Bi2STeF2 (P3m1)

This crystal was built from Bi2STeCl2 (P3m1) by replacing Cl by F.

The geometry is from HSE06+D3 (VASP, 520 eV cutoff) under symmetry constraints. Values from r2SCAN+D3(BJ) (our DFT code) and the machine-learned potential PET-MAD-S 1.6+D3(BJ) follow a separate relaxation.

Computing times, on virtual CPUs of a shared AMD EPYC server
Method | k-points | One run
HSE06+D3 (VASP) | 4×4×2 | not given
r2SCAN+D3(BJ) (our DFT code) | 8×8×3 | 30 s on 1 CPU
r2SCAN+rVV10 (VASP) | 8×8×3 | not given
DD-RSH-CAM (VASP) | 4×4×1 | not given
PET-MAD-S 1.6+D3(BJ) | n/a | under 1 s on 1 CPU
One run is the wall time to compute the 6-atom cell from scratch, at fixed geometry with those k-points, plus any analysis of its bands, orbitals and charges, which differs between methods. One run of DD-RSH-CAM (VASP) leaves out the run for its permittivity. Semilocal runs correct the energies, forces and stresses of HSE06+D3 (VASP) for a coarse k-mesh, and a single run's time leaves them out.

Spin-orbit coupling is left out of the properties listed below, though the crystal holds Bi and Te. The formation energy's elemental references include the S8 molecule. HSE06+D3 (VASP): In tests on layered crystals, this functional mostly had a layer's own lattice within 1%, but put the layers 2 to 3% too far apart. The HSE06+D3 k-mesh is coarse, which can put its gap about 0.1 eV off.

Band gap (eV): HSE06+D3 gives 1.81, r2SCAN+D3(BJ) gives 1.47
Formation energy (eV/atom): r2SCAN+D3(BJ) gives −1.288, PET-MAD-S 1.6+D3(BJ) gives −1.310
Volume per atom (Å³): HSE06+D3 gives 24.12, r2SCAN+D3(BJ) gives 23.95, PET-MAD-S 1.6+D3(BJ) gives 24.21
Bulk modulus (GPa): PET-MAD-S 1.6+D3(BJ) gives 37
Harmonic-mean electron mass (m_e): r2SCAN+D3(BJ) gives 0.443
Harmonic-mean hole mass (m_e): r2SCAN+D3(BJ) gives 0.65

In HSE06+D3 the gap is indirect; the conduction edge is mainly Bi p.

At 0 K, HSE06+D3 finds no imaginary vibration at the zone centre.

The crystal is trigonal, P3m1 (No. 156), with a = 4.083 Å, c = 10.025 Å. Its sites are S 1b (1/3, 2/3, 0.1167); F 1c (2/3, 1/3, 0.3641), 1c (2/3, 1/3, 0.8970); Te 1a (0, 0, 0.6276); Bi 1a (0, 0, 0.9789), 1b (1/3, 2/3, 0.4462).